Relaxed structures: InGaAlN3

In InGaAlN3, a fraction x of the In atoms was replaced by Y. Every composition used one cell of 12 atoms with 2 of these sites, and the atoms and the lattice relaxed.

InGaAlN3 (Cm), relaxed in PBE (SIESTA):
{"group": "Cm", "cell": {"a": 12.274, "b": 3.306, "c": 7.888, "beta": 105.36}, "sites": [["Al", "2a", 0.1094, 0, 0.2249], ["Al", "2a", 0.2803, 0.5, 0.5483], ["Ga", "2a", 0.3892, 0, 0.2774], ["Ga", "2a", 0.4435, 0, 0.8948], ["In", "2a", 0.0538, 0, 0.6056], ["In", "2a", 0.2223, 0.5, 0.9483], ["N", "2a", 0.0906, 0.5, 0.0869], ["N", "2a", 0.1658, 0.5, 0.6676], ["N", "2a", 0.2617, 0, 0.4024], ["N", "2a", 0.3304, 0, 0.026], ["N", "2a", 0.4203, 0.5, 0.7402], ["N", "2a", 0.4825, 0.5, 0.3275]]}

YInGa2Al2N6 (Cm), relaxed in PBE (SIESTA):
{"group": "Cm", "cell": {"a": 12.398, "b": 3.349, "c": 7.936, "beta": 105.59}, "sites": [["Al", "2a", 0.1085, 0, 0.2205], ["Al", "2a", 0.2815, 0.5, 0.5521], ["Ga", "2a", 0.3887, 0, 0.2756], ["Ga", "2a", 0.4409, 0, 0.8957], ["In", "2a", 0.2235, 0.5, 0.95], ["N", "2a", 0.0905, 0.5, 0.085], ["N", "2a", 0.1688, 0.5, 0.6686], ["N", "2a", 0.2618, 0, 0.4037], ["N", "2a", 0.3283, 0, 0.0265], ["N", "2a", 0.4191, 0.5, 0.7449], ["N", "2a", 0.4823, 0.5, 0.321], ["Y", "2a", 0.056, 0, 0.6064]]}

YGaAlN3 (Cm), relaxed in PBEsol (Quantum ESPRESSO):
{"group": "Cm", "cell": {"a": 12.187, "b": 3.347, "c": 7.931, "beta": 103.8}, "sites": [["Al", "2a", 0.1091, 0, 0.2205], ["Al", "2a", 0.2761, 0.5, 0.5466], ["Ga", "2a", 0.3915, 0, 0.2789], ["Ga", "2a", 0.4484, 0, 0.9036], ["N", "2a", 0.0947, 0.5, 0.0866], ["N", "2a", 0.1587, 0.5, 0.6574], ["N", "2a", 0.2627, 0, 0.4041], ["N", "2a", 0.3367, 0, 0.0366], ["N", "2a", 0.4095, 0.5, 0.7518], ["N", "2a", 0.4814, 0.5, 0.323], ["Y", "2a", 0.0471, 0, 0.6022], ["Y", "2a", 0.2341, 0.5, 0.9386]]}

YGaAlN3 (Cm), relaxed in PBE (SIESTA):
{"group": "Cm", "cell": {"a": 12.339, "b": 3.391, "c": 8.026, "beta": 103.81}, "sites": [["Al", "2a", 0.1088, 0, 0.2206], ["Al", "2a", 0.2756, 0.5, 0.5471], ["Ga", "2a", 0.3912, 0, 0.2784], ["Ga", "2a", 0.4484, 0, 0.9034], ["N", "2a", 0.0955, 0.5, 0.0874], ["N", "2a", 0.1589, 0.5, 0.6591], ["N", "2a", 0.2616, 0, 0.4046], ["N", "2a", 0.3357, 0, 0.0353], ["N", "2a", 0.4104, 0.5, 0.7493], ["N", "2a", 0.482, 0.5, 0.3237], ["Y", "2a", 0.0482, 0, 0.6018], ["Y", "2a", 0.2338, 0.5, 0.9395]]}
